Relaxed structures: MgAs4O8

In MgAs4O8, every O atom was replaced by S or Se. Each began in the structure of MgAs4O8, and the atoms and the lattice relaxed within its symmetry.

MgAs4O8 (P-1), unstable to distortion according to a learned potential, relaxed in r2SCAN+D3(BJ) (VASP):
{"group": "P-1", "cell": {"a": 5.695, "b": 5.911, "c": 6.772, "alpha": 91.93, "beta": 114.25, "gamma": 117.95}, "sites": [["As", "1a", 0, 0, 0], ["As", "1e", 0.5, 0.5, 0], ["As", "2i", 0.2821, 0.8734, 0.6705], ["Mg", "1c", 0, 0.5, 0], ["O", "2i", 0.1854, 0.0782, 0.81], ["O", "2i", 0.2038, 0.6123, 0.797], ["O", "2i", 0.2382, 0.3405, 0.1557], ["O", "2i", 0.295, 0.9179, 0.1785]]}

MgAs4O8 (P-1), unstable to distortion according to a learned potential, relaxed in rev-vdW-DF2 (VASP):
{"group": "P-1", "cell": {"a": 5.813, "b": 5.981, "c": 6.717, "alpha": 91.61, "beta": 115.28, "gamma": 118.37}, "sites": [["As", "1a", 0, 0, 0], ["As", "1e", 0.5, 0.5, 0], ["As", "2i", 0.2735, 0.8692, 0.661], ["Mg", "1c", 0, 0.5, 0], ["O", "2i", 0.1794, 0.0778, 0.8035], ["O", "2i", 0.197, 0.6073, 0.7917], ["O", "2i", 0.2442, 0.3458, 0.1617], ["O", "2i", 0.2975, 0.9187, 0.1852]]}

MgAs4S8 (P-1), relaxed in rev-vdW-DF2 (VASP):
{"group": "P-1", "cell": {"a": 6.906, "b": 7.232, "c": 7.733, "alpha": 89.49, "beta": 63.63, "gamma": 61.49}, "sites": [["As", "1a", 0, 0, 0], ["As", "1d", 0.5, 0, 0], ["As", "2i", 0.277, 0.591, 0.3562], ["Mg", "1c", 0, 0.5, 0], ["S", "2i", 0.1772, 0.9171, 0.2296], ["S", "2i", 0.1893, 0.379, 0.2306], ["S", "2i", 0.2981, 0.6205, 0.77], ["S", "2i", 0.2987, 0.1103, 0.7914]]}

MgAs4Se8 (C2/m), relaxed in rev-vdW-DF2 (VASP):
{"group": "C2/m", "cell": {"a": 13.384, "b": 7.411, "c": 8.378, "beta": 128.2}, "sites": [["As", "4e", 0.25, 0.25, 0], ["As", "4i", 0.1339, 0.5, 0.408], ["Mg", "2c", 0, 0, 0.5], ["Se", "4i", 0.2273, 0, 0.2046], ["Se", "4i", 0.2457, 0.5, 0.225], ["Se", "8j", 0.0048, 0.2335, 0.2497]]}
